Relaxed structures: K3Na2Cl5

Films of K3Na2Cl5 with (100) faces were cut to different thicknesses. Each has the bulk's composition, and bare surfaces. Indices refer to the conventional cell of the ordered crystal (Immm). On the cubic axes of the simpler crystal in which Na and K aren't told apart, (100) is of the type {110}. The in-plane lattice was held at the bulk's, and all atoms relaxed.

The (100) surface of K3Na2Cl5 (Immm), 4.2 Å film, relaxed in PBEsol (VASP):
20
Lattice="21.3316 0 0 0 6.0737 0 0 0 15.0832" pbc="T T F"
Cl 0 3.037 3.306
K 0 0 3.566
K 2.845 3.037 4.308
K 18.487 3.037 4.308
Cl 2.901 0 4.441
Cl 18.43 0 4.441
Na 4.29 0 6.723
Na 17.042 0 6.723
Cl 4.186 3.037 6.935
Cl 17.146 3.037 6.935
Cl 6.48 0 8.149
Cl 14.852 0 8.149
Na 6.376 3.037 8.36
Na 14.956 3.037 8.36
Cl 7.764 3.037 10.642
Cl 13.567 3.037 10.642
K 7.821 0 10.775
K 13.51 0 10.775
K 10.666 3.037 11.517
Cl 10.666 0 11.777

The (100) surface of K3Na2Cl5 (Immm), 6.2 Å film, relaxed in PBEsol (VASP):
30
Lattice="21.3316 0 0 0 6.0737 0 0 0 17.1663" pbc="T T F"
Cl 10.666 0 6.387
K 10.666 3.037 6.397
K 2.222 3.037 6.469
K 19.109 3.037 6.469
Cl 2.301 0 6.554
Cl 6.244 0 6.574
Cl 15.087 0 6.574
Cl 19.031 0 6.554
Na 6.358 3.037 6.819
Na 14.973 3.037 6.819
K 0 0 8.583
Na 4.277 0 8.583
K 8.506 0 8.583
K 12.825 0 8.583
Na 17.055 0 8.583
Cl 0 3.037 8.583
Cl 4.379 3.037 8.583
Cl 8.444 3.037 8.583
Cl 12.888 3.037 8.583
Cl 16.953 3.037 8.583
Na 6.358 3.037 10.347
Na 14.973 3.037 10.347
Cl 2.301 0 10.613
Cl 6.244 0 10.592
Cl 15.087 0 10.592
Cl 19.031 0 10.613
K 2.222 3.037 10.697
K 19.109 3.037 10.697
Cl 10.666 0 10.78
K 10.666 3.037 10.769

The (100) surface of K3Na2Cl5 (Immm), 8.3 Å film, relaxed in PBEsol (VASP):
40
Lattice="21.3316 0 0 0 6.0737 0 0 0 19.2495" pbc="T T F"
Cl 10.666 0 6.314
K 10.666 3.037 6.369
Cl 6.232 0 6.54
Cl 15.1 0 6.54
K 2.3 3.037 6.486
K 19.032 3.037 6.486
Cl 2.328 0 6.575
Cl 19.004 0 6.575
Na 6.361 3.037 6.892
Na 14.971 3.037 6.892
K 0 0 8.484
Na 4.321 0 8.466
K 8.52 0 8.464
K 12.812 0 8.464
Na 17.011 0 8.466
Cl 0 3.037 8.464
Cl 8.451 3.037 8.518
Cl 12.88 3.037 8.518
Cl 4.407 3.037 8.649
Cl 16.924 3.037 8.649
Cl 6.258 0 10.601
Cl 15.073 0 10.601
Cl 2.214 0 10.731
Cl 19.117 0 10.731
Cl 10.666 0 10.786
K 2.146 3.037 10.786
Na 6.345 3.037 10.783
K 10.666 3.037 10.765
Na 14.987 3.037 10.783
K 19.185 3.037 10.786
Na 4.305 0 12.357
Na 17.026 0 12.357
Cl 4.434 3.037 12.709
Cl 8.338 3.037 12.675
Cl 12.993 3.037 12.675
Cl 16.898 3.037 12.709
K 8.366 0 12.763
K 12.966 0 12.763
K 0 0 12.881
Cl 0 3.037 12.936
